Trigonal Pt2CuAl from first principles

Pt2CuAl was derived from Ag2CuAl (P3m1; itself made from Ag by substitution) by replacing Ag by Pt.

The DFT code relaxed the cell in PBEsol, with the DFT code's soft PAW datasets, plane waves to 420 eV, Gaussian smearing of 0.1 eV. A copy was also relaxed with the machine-learned potential PET-OMat-S.

Computing times, on virtual CPUs of a shared Intel Xeon (Granite Rapids) server
Method | k-points | One run
PBEsol | 15×15×4 | 39 s on 1 CPU
r2SCAN | 15×15×4 | 57 s on 1 CPU
PET-OMat-S | n/a | under 1 s on 1 CPU
One run is the wall time to compute the 4-atom cell from scratch, at fixed geometry with those k-points, plus any analysis of its bands, orbitals and charges, which differs between methods.

The plasma energy is the unscreened one, from the bands' slopes on the Fermi surface, which was sampled on a fine grid of its own, and not on the k-mesh. It is not the plasmon's energy, which is shifted by transitions between bands. Among metals that have been measured, Drude fits to optical data mostly come within 10% of such values for simple and noble metals. They are up to about 40% lower for transition metals and their compounds, and lower still for strongly correlated ones. The mean over directions is a root mean square, and can be far from the value in any one direction: here the values in the basal plane and along c differ by a factor of up to 1.9. Spin-orbit coupling can matter with Pt: in tests on metals with 5d elements, it lowered the plasma energy by 5% typically and 17% at most. The resistivity is only the part that phonons cause in a perfect, ordered crystal, by the Boltzmann equation with harmonic phonons and no thermal expansion. In tests, half of 39 compounds measured 1.2 to 2 times PBEsol's, in part from their defects. A third measured more, carbides often several times as much, and a few somewhat less. Spin-orbit coupling is left out, and can matter with Pt: in tests with Ta, W, Re, Ir and Pt, leaving it out put the resistivity 4 to 36% low. The mean over directions is the inverse of the mean conductivity, and is near a polycrystal's value.

Trigonal, P3m1 (No. 156), with a = 2.769 Å, c = 8.437 Å
Al 1a (0, 0, 0.007)
Cu 1b (1/3, 2/3, 0.237)
Pt 1a (0, 0, 0.486), 1c (2/3, 1/3, 0.771)

Formation energy (eV/atom): PBEsol gives −0.325, PET-OMat-S gives −0.334
Volume per atom (Å³): PBEsol gives 14.00, PET-OMat-S gives 14.51
Resistivity from phonons at 300 K (mean over directions), in μΩ cm: PBEsol gives 6.48
Drude plasma energy (mean over directions), in eV: PBEsol gives 5.61

It has no band gap in PBEsol, and the states at the Fermi level are mainly Pt d.

At 0 K, PBEsol finds no imaginary vibration in a supercell of 72 atoms.